Relaxed structures: Pb4CdS5

Films of Pb4CdS5 with (100) faces were cut to different thicknesses. Each has the bulk's composition, and bare surfaces. Indices refer to the conventional cell of the ordered crystal (Immm). The in-plane lattice was held at the bulk's, and all atoms relaxed.

The (100) surface of Pb4CdS5 (Immm), 4.1 Å film, relaxed in r2SCAN (doubtful: the cells may differ in a second way, such as a distortion that only some of them made, so their differences needn't come from the stated change):
20
Lattice="20.8149 0 0 0 5.9277 0 0 0 15.0381" pbc="T T F"
Pb 2.25 2.964 6.061
Pb 18.565 2.964 6.061
S 2.325 0 6.314
S 18.49 0 6.314
Pb 6.382 2.964 6.618
Pb 14.433 2.964 6.618
S 6.318 0 6.995
S 14.497 0 6.995
Cd 0 0 7.092
S 10.407 0 7.473
S 0 2.964 7.565
Cd 10.407 2.964 7.946
S 4.09 2.964 8.043
S 16.725 2.964 8.043
Pb 4.025 0 8.42
Pb 16.79 0 8.42
S 8.083 2.964 8.724
S 12.732 2.964 8.724
Pb 8.158 0 8.977
Pb 12.657 0 8.977

The (100) surface of Pb4CdS5 (Immm), 4.1 Å film, relaxed in PBEsol (doubtful: the cells may differ in a second way, such as a distortion that only some of them made, so their differences needn't come from the stated change):
20
Lattice="20.5103 0 0 0 5.8599 0 0 0 15.0381" pbc="T T F"
Pb 2.247 2.93 6.026
Pb 18.263 2.93 6.026
S 2.309 0 6.167
S 18.201 0 6.167
Pb 6.323 2.93 6.707
Pb 14.188 2.93 6.707
Cd 0 0 6.943
S 6.251 0 6.961
S 14.259 0 6.961
S 10.255 0 7.54
S 0 2.93 7.498
S 4.004 2.93 8.077
Cd 10.255 2.93 8.095
S 16.506 2.93 8.077
Pb 3.933 0 8.331
Pb 16.578 0 8.331
S 7.946 2.93 8.871
S 12.564 2.93 8.871
Pb 8.008 0 9.012
Pb 12.502 0 9.012

The (100) surface of Pb4CdS5 (Immm), 6.1 Å film, relaxed in r2SCAN:
30
Lattice="20.8149 0 0 0 5.9277 0 0 0 17.0762" pbc="T T F"
S 6.029 0 6.543
S 10.407 0 6.526
S 14.786 0 6.543
Pb 6.181 2.964 6.531
Pb 14.634 2.964 6.531
Pb 1.983 2.964 6.558
Pb 18.832 2.964 6.558
S 1.914 0 6.669
S 18.901 0 6.669
Cd 10.407 2.964 6.751
Cd 0 0 8.538
Pb 4.08 0 8.538
Pb 8.309 0 8.538
Pb 12.506 0 8.538
Pb 16.735 0 8.538
S 0 2.964 8.538
S 4.025 2.964 8.538
S 8.08 2.964 8.538
S 12.735 2.964 8.538
S 16.79 2.964 8.538
Cd 10.407 2.964 10.325
S 1.914 0 10.407
S 18.901 0 10.407
S 6.029 0 10.533
S 10.407 0 10.55
S 14.786 0 10.533
Pb 1.983 2.964 10.518
Pb 6.181 2.964 10.545
Pb 14.634 2.964 10.545
Pb 18.832 2.964 10.518

The (100) surface of Pb4CdS5 (Immm), 6.1 Å film, relaxed in PBEsol:
30
Lattice="20.5103 0 0 0 5.8599 0 0 0 17.0762" pbc="T T F"
Pb 6.079 2.93 6.546
Pb 14.431 2.93 6.546
S 5.972 0 6.552
S 10.255 0 6.555
S 14.539 0 6.552
Pb 1.95 2.93 6.564
Pb 18.56 2.93 6.564
S 1.893 0 6.675
S 18.618 0 6.675
Cd 10.255 2.93 6.802
Cd 0 0 8.538
Pb 4.02 0 8.538
Pb 8.18 0 8.538
Pb 12.33 0 8.538
Pb 16.491 0 8.538
S 0 2.93 8.538
S 3.983 2.93 8.538
S 7.997 2.93 8.538
S 12.513 2.93 8.538
S 16.527 2.93 8.538
Cd 10.255 2.93 10.274
S 1.893 0 10.401
S 18.618 0 10.401
S 5.972 0 10.524
S 10.255 0 10.521
S 14.539 0 10.524
Pb 1.95 2.93 10.512
Pb 6.079 2.93 10.53
Pb 14.431 2.93 10.53
Pb 18.56 2.93 10.512
